Relaxed structures: Pb2ZrTiO6

A uniaxial stress strained Pb2ZrTiO6 along [100]. Positive strain is tensile. The atoms and the rest of the lattice relaxed, so that the only stress is the imposed one.

Pb2ZrTiO6 (P4mm), -1% uniaxial strain along [100], relaxed in PBE (VASP):
{"group": "Pmm2", "cell": {"a": 3.962, "b": 3.991, "c": 9.094}, "sites": [["O", "1b", 0, 0.5, 0.2302], ["O", "1b", 0, 0.5, 0.7513], ["O", "1c", 0.5, 0, 0.2321], ["O", "1c", 0.5, 0, 0.7521], ["O", "1d", 0.5, 0.5, 0.5106], ["O", "1d", 0.5, 0.5, 0.9839], ["Pb", "1a", 0, 0, 0.0574], ["Pb", "1a", 0, 0, 0.5847], ["Ti", "1d", 0.5, 0.5, 0.7909], ["Zr", "1d", 0.5, 0.5, 0.2969]]}

Pb2ZrTiO6 (P4mm), +1% uniaxial strain along [100], relaxed in PBE (VASP):
{"group": "Pmm2", "cell": {"a": 4.01, "b": 4.042, "c": 8.755}, "sites": [["O", "1b", 0, 0.5, 0.247], ["O", "1b", 0, 0.5, 0.7683], ["O", "1c", 0.5, 0, 0.2463], ["O", "1c", 0.5, 0, 0.7663], ["O", "1d", 0.5, 0.5, 0.0113], ["O", "1d", 0.5, 0.5, 0.4844], ["Pb", "1a", 0, 0, 0.4184], ["Pb", "1a", 0, 0, 0.9472], ["Ti", "1d", 0.5, 0.5, 0.2129], ["Zr", "1d", 0.5, 0.5, 0.7077]]}

Pb2ZrTiO6 (P4mm), +2% uniaxial strain along [100], relaxed in PBE (VASP):
{"group": "Pmm2", "cell": {"a": 4.013, "b": 4.082, "c": 8.645}, "sites": [["O", "1b", 0, 0.5, 0.2466], ["O", "1b", 0, 0.5, 0.7688], ["O", "1c", 0.5, 0, 0.2454], ["O", "1c", 0.5, 0, 0.7644], ["O", "1d", 0.5, 0.5, 0.0097], ["O", "1d", 0.5, 0.5, 0.4831], ["Pb", "1a", 0, 0, 0.4194], ["Pb", "1a", 0, 0, 0.9485], ["Ti", "1d", 0.5, 0.5, 0.2143], ["Zr", "1d", 0.5, 0.5, 0.7097]]}

Pb2ZrTiO6 (P4mm), +2% uniaxial strain along [100], other dimensions held, relaxed in PBE (VASP):
{"group": "Pmm2", "cell": {"a": 4.002, "b": 4.082, "c": 8.909}, "sites": [["O", "1b", 0, 0.5, 0.2486], ["O", "1b", 0, 0.5, 0.77], ["O", "1c", 0.5, 0, 0.2469], ["O", "1c", 0.5, 0, 0.7653], ["O", "1d", 0.5, 0.5, 0.0148], ["O", "1d", 0.5, 0.5, 0.4884], ["Pb", "1a", 0, 0, 0.4149], ["Pb", "1a", 0, 0, 0.9426], ["Ti", "1d", 0.5, 0.5, 0.2118], ["Zr", "1d", 0.5, 0.5, 0.7064]]}
